Relaxed structures: Nb2W3Mo2

One point defect at a time was put into Nb2W3Mo2: W-on-Nb antisite; W-on-Mo antisite; W vacancy (next to 6 Mo and 2 W). The perfect cell has 28 atoms. Its lattice was held, and the atoms relaxed.

Nb2W3Mo2 (R-3m), relaxed in r2SCAN:
{"group": "R-3m", "cell": {"a": 4.516, "c": 19.39}, "sites": [["Mo", "6c", 0, 0, 0.2853], ["Nb", "6c", 0, 0, 0.4268], ["W", "3a", 0, 0, 0], ["W", "6c", 0, 0, 0.1442]]}

Nb2W3Mo2 (R-3m), relaxed in PBEsol:
{"group": "R-3m", "cell": {"a": 4.488, "c": 19.267}, "sites": [["Mo", "6c", 0, 0, 0.2854], ["Nb", "6c", 0, 0, 0.427], ["W", "3a", 0, 0, 0], ["W", "6c", 0, 0, 0.1439]]}

Nb2W3Mo2 (R-3m), relaxed in r2SCAN+SOC:
{"group": "R-3m", "cell": {"a": 4.516, "c": 19.398}, "sites": [["Mo", "6c", 0, 0, 0.2852], ["Nb", "6c", 0, 0, 0.4268], ["W", "3a", 0, 0, 0], ["W", "6c", 0, 0, 0.1442]]}

A neutral W-on-Nb antisite in Nb2W3Mo2 (R-3m), 28-atom cell, relaxed in r2SCAN:
{"group": "R3m", "cell": {"a": 9.032, "c": 19.39}, "sites": [["Mo", "3a", 0, 0, 0.2152], ["Mo", "3a", 0, 0, 0.7861], ["Mo", "9b", 0, 0.5, 0.7854], ["Mo", "9b", 0.1678, 0.3356, 0.5481], ["Nb", "3a", 0, 0, 0.0728], ["Nb", "9b", 0, 0.5, 0.9268], ["Nb", "9b", 0.1667, 0.3335, 0.4062], ["W", "3a", 0, 0, 0.3558], ["W", "3a", 0, 0, 0.4997], ["W", "3a", 0, 0, 0.6436], ["W", "3a", 0, 0, 0.9274], ["W", "9b", 0.0009, 0.5004, 0.5002], ["W", "9b", 0.0026, 0.5013, 0.6439], ["W", "9b", 0.1668, 0.3336, 0.6892]]}

A neutral W-on-Nb antisite in Nb2W3Mo2 (R-3m), 28-atom cell, relaxed in PBEsol:
{"group": "R3m", "cell": {"a": 8.977, "c": 19.267}, "sites": [["Mo", "3a", 0, 0, 0.215], ["Mo", "3a", 0, 0, 0.786], ["Mo", "9b", 0.0001, 0.5, 0.7855], ["Mo", "9b", 0.1676, 0.3352, 0.548], ["Nb", "3a", 0, 0, 0.0727], ["Nb", "9b", 0.0001, 0.5, 0.9269], ["Nb", "9b", 0.1667, 0.3334, 0.4061], ["W", "3a", 0, 0, 0.3561], ["W", "3a", 0, 0, 0.4997], ["W", "3a", 0, 0, 0.6433], ["W", "3a", 0, 0, 0.9275], ["W", "9b", 0.0008, 0.5004, 0.5001], ["W", "9b", 0.0023, 0.5011, 0.6437], ["W", "9b", 0.1668, 0.3336, 0.6894]]}

A neutral W-on-Nb antisite in Nb2W3Mo2 (R-3m), 28-atom cell, relaxed in r2SCAN+SOC:
{"group": "R3m", "cell": {"a": 9.032, "c": 19.398}, "sites": [["Mo", "3a", 0, 0, 0.2152], ["Mo", "3a", 0, 0, 0.7861], ["Mo", "9b", 0, 0.5, 0.7854], ["Mo", "9b", 0.1677, 0.3355, 0.5482], ["Nb", "3a", 0, 0, 0.0728], ["Nb", "9b", 0.1667, 0.3333, 0.2601], ["Nb", "9b", 0.1667, 0.3335, 0.4062], ["W", "3a", 0, 0, 0.3558], ["W", "3a", 0, 0, 0.4997], ["W", "3a", 0, 0, 0.6436], ["W", "3a", 0, 0, 0.9275], ["W", "9b", 0.0009, 0.5005, 0.5002], ["W", "9b", 0.0025, 0.5013, 0.6439], ["W", "9b", 0.1668, 0.3336, 0.6892]]}

A neutral W-on-Mo antisite in Nb2W3Mo2 (R-3m), 28-atom cell, relaxed in r2SCAN:
{"group": "R3m", "cell": {"a": 9.032, "c": 19.39}, "sites": [["Mo", "3a", 0, 0, 0.7147], ["Mo", "9b", 0.1667, 0.3334, 0.6186], ["Mo", "9b", 0.1668, 0.3336, 0.048], ["Nb", "3a", 0, 0, 0.4273], ["Nb", "3a", 0, 0, 0.5732], ["Nb", "9b", 0.0001, 0.5001, 0.4267], ["Nb", "9b", 0.0009, 0.5005, 0.5731], ["W", "3a", 0, 0, 0.0001], ["W", "3a", 0, 0, 0.1441], ["W", "3a", 0, 0, 0.2853], ["W", "3a", 0, 0, 0.8557], ["W", "9b", 0.0001, 0.5, 0], ["W", "9b", 0.0001, 0.5001, 0.1442], ["W", "9b", 0.0005, 0.5003, 0.8559]]}

A neutral W-on-Mo antisite in Nb2W3Mo2 (R-3m), 28-atom cell, relaxed in PBEsol:
{"group": "R3m", "cell": {"a": 8.977, "c": 19.267}, "sites": [["Mo", "3a", 0, 0, 0.7146], ["Mo", "9b", 0.1667, 0.3334, 0.6187], ["Mo", "9b", 0.1667, 0.3335, 0.0479], ["Nb", "3a", 0, 0, 0.4274], ["Nb", "3a", 0, 0, 0.5731], ["Nb", "9b", 0.0001, 0.5001, 0.4269], ["Nb", "9b", 0.0009, 0.5005, 0.5729], ["W", "3a", 0, 0, 0.0001], ["W", "3a", 0, 0, 0.1438], ["W", "3a", 0, 0, 0.2854], ["W", "3a", 0, 0, 0.8559], ["W", "9b", 0, 0.5, 0], ["W", "9b", 0.0001, 0.5, 0.144], ["W", "9b", 0.0004, 0.5002, 0.8562]]}

A neutral W-on-Mo antisite in Nb2W3Mo2 (R-3m), 28-atom cell, relaxed in r2SCAN+SOC:
{"group": "R3m", "cell": {"a": 9.032, "c": 19.398}, "sites": [["Mo", "3a", 0, 0, 0.7148], ["Mo", "9b", 0.1667, 0.3334, 0.6186], ["Mo", "9b", 0.1668, 0.3336, 0.048], ["Nb", "3a", 0, 0, 0.4273], ["Nb", "3a", 0, 0, 0.5732], ["Nb", "9b", 0.0001, 0.5001, 0.4267], ["Nb", "9b", 0.001, 0.5005, 0.573], ["W", "3a", 0, 0, 0.0001], ["W", "3a", 0, 0, 0.1441], ["W", "3a", 0, 0, 0.2852], ["W", "3a", 0, 0, 0.8557], ["W", "9b", 0.0001, 0.5, 0], ["W", "9b", 0.0001, 0.5001, 0.1442], ["W", "9b", 0.0006, 0.5003, 0.856]]}

A neutral W vacancy (next to 6 Mo and 2 W) in Nb2W3Mo2 (R-3m), 28-atom cell, relaxed in r2SCAN:
{"group": "R-3m", "cell": {"a": 9.032, "c": 19.39}, "sites": [["Mo", "6c", 0, 0, 0.2855], ["Mo", "18h", 0.0005, 0.5002, 0.2847], ["Nb", "6c", 0, 0, 0.4267], ["Nb", "18h", 0.0031, 0.5015, 0.5736], ["W", "6c", 0, 0, 0.1463], ["W", "9e", 0, 0.5, 0], ["W", "18h", 0.0009, 0.5005, 0.8559]]}

A neutral W vacancy (next to 6 Mo and 2 W) in Nb2W3Mo2 (R-3m), 28-atom cell, relaxed in PBEsol:
{"group": "R-3m", "cell": {"a": 8.977, "c": 19.267}, "sites": [["Mo", "6c", 0, 0, 0.2855], ["Mo", "18h", 0.0004, 0.5002, 0.2848], ["Nb", "6c", 0, 0, 0.4269], ["Nb", "18h", 0.003, 0.5015, 0.5736], ["W", "6c", 0, 0, 0.1458], ["W", "9e", 0, 0.5, 0], ["W", "18h", 0.001, 0.5005, 0.8561]]}

A neutral W vacancy (next to 6 Mo and 2 W) in Nb2W3Mo2 (R-3m), 28-atom cell, relaxed in r2SCAN+SOC:
{"group": "R-3m", "cell": {"a": 9.032, "c": 19.398}, "sites": [["Mo", "6c", 0, 0, 0.2855], ["Mo", "18h", 0.0006, 0.5003, 0.2847], ["Nb", "6c", 0, 0, 0.4268], ["Nb", "18h", 0.003, 0.5015, 0.5736], ["W", "6c", 0, 0, 0.1463], ["W", "9e", 0, 0.5, 0], ["W", "18h", 0.001, 0.5005, 0.856]]}
